Relaxed structures: MnCo

Films of MnCo with (11-20) faces were cut to different thicknesses. Each has the bulk's composition, and bare surfaces. The in-plane lattice was held at the bulk's, and all atoms relaxed.

The (11-20) surface of MnCo (P-6m2), 4.9 Å film, relaxed in PBEsol (doubtful):
8
Lattice="3.8995 0 0 0 4.221 0 0 0 16.6516" pbc="T T F"
Co 0 2.014 6.608
Mn 1.95 0.826 6.673
Mn 1.95 2.862 7.706
Co 0 4.146 7.684
Mn 1.95 0.752 8.945
Co 0 2.036 8.968
Mn 1.95 2.937 9.978
Co 0 4.125 10.043

The (11-20) surface of MnCo (P-6m2), 4.9 Å film, relaxed in r2SCAN (doubtful):
8
Lattice="3.9124 0 0 0 4.228 0 0 0 16.6516" pbc="T T F"
Co 0 2.005 6.608
Mn 1.956 0.838 6.678
Mn 1.956 2.876 7.703
Co 0 4.146 7.678
Mn 1.956 0.762 8.949
Co 0 2.032 8.974
Mn 1.956 2.952 9.974
Co 0 4.119 10.043

The (11-20) surface of MnCo (P-6m2), 6.1 Å film, relaxed in PBEsol (doubtful):
10
Lattice="3.8995 0 0 0 4.221 0 0 0 17.8688" pbc="T T F"
Mn 1.95 0.724 6.643
Co 0 2.087 6.602
Mn 1.95 2.855 7.686
Co 0 4.182 7.704
Mn 1.95 0.72 8.934
Co 0 2.096 8.934
Mn 1.95 2.855 10.182
Co 0 4.182 10.165
Mn 1.95 0.724 11.226
Co 0 2.087 11.267

The (11-20) surface of MnCo (P-6m2), 6.1 Å film, relaxed in r2SCAN (doubtful):
10
Lattice="3.9124 0 0 0 4.228 0 0 0 17.8688" pbc="T T F"
Co 0 2.083 6.606
Mn 1.956 0.742 6.652
Mn 1.956 2.856 7.676
Co 0 4.181 7.697
Mn 1.956 0.726 8.934
Co 0 2.098 8.934
Mn 1.956 2.856 10.193
Co 0 4.181 10.172
Mn 1.956 0.742 11.216
Co 0 2.083 11.263

The (11-20) surface of MnCo (P-6m2), 7.3 Å film, relaxed in PBEsol (doubtful):
12
Lattice="3.8995 0 0 0 4.221 0 0 0 19.0859" pbc="T T F"
Mn 1.95 0.711 6.632
Co 0 2.106 6.586
Mn 1.95 2.82 7.637
Co 0 4.198 7.721
Mn 1.95 0.715 8.943
Co 0 2.112 8.929
Mn 1.95 2.826 10.143
Co 0 0.001 10.157
Mn 1.95 0.71 11.449
Co 0 2.087 11.365
Mn 1.95 2.822 12.454
Co 0 4.217 12.5

The (11-20) surface of MnCo (P-6m2), 7.3 Å film, relaxed in r2SCAN (doubtful):
12
Lattice="3.9124 0 0 0 4.228 0 0 0 19.0859" pbc="T T F"
Mn 1.956 0.731 6.635
Co 0 2.106 6.588
Mn 1.956 2.819 7.622
Co 0 4.2 7.719
Mn 1.956 0.713 8.94
Co 0 2.115 8.923
Mn 1.956 2.827 10.146
Co 0 0.001 10.163
Co 0 2.086 11.367
Mn 1.956 0.705 11.464
Mn 1.956 2.845 12.451
Co 0 4.22 12.498

The (11-20) surface of MnCo (P-6m2), 8.5 Å film, relaxed in PBEsol (doubtful):
14
Lattice="3.8995 0 0 0 4.221 0 0 0 20.3031" pbc="T T F"
Mn 1.95 0.718 6.634
Co 0 2.095 6.591
Mn 1.95 2.824 7.668
Co 0 4.189 7.709
Mn 1.95 0.709 8.907
Co 0 2.111 8.948
Co 0 0.006 10.152
Mn 1.95 2.841 10.152
Mn 1.95 0.709 11.396
Co 0 2.111 11.355
Mn 1.95 2.824 12.635
Co 0 4.189 12.594
Mn 1.95 0.718 13.669
Co 0 2.095 13.712

The (11-20) surface of MnCo (P-6m2), 8.5 Å film, relaxed in r2SCAN (doubtful):
14
Lattice="3.9124 0 0 0 4.228 0 0 0 20.3031" pbc="T T F"
Mn 1.956 0.748 6.637
Co 0 2.09 6.59
Mn 1.956 2.828 7.656
Co 0 4.185 7.701
Mn 1.956 0.709 8.899
Co 0 2.111 8.943
Co 0 0.006 10.152
Mn 1.956 2.842 10.152
Mn 1.956 0.709 11.404
Co 0 2.111 11.36
Mn 1.956 2.828 12.647
Co 0 4.185 12.602
Mn 1.956 0.748 13.666
Co 0 2.09 13.714
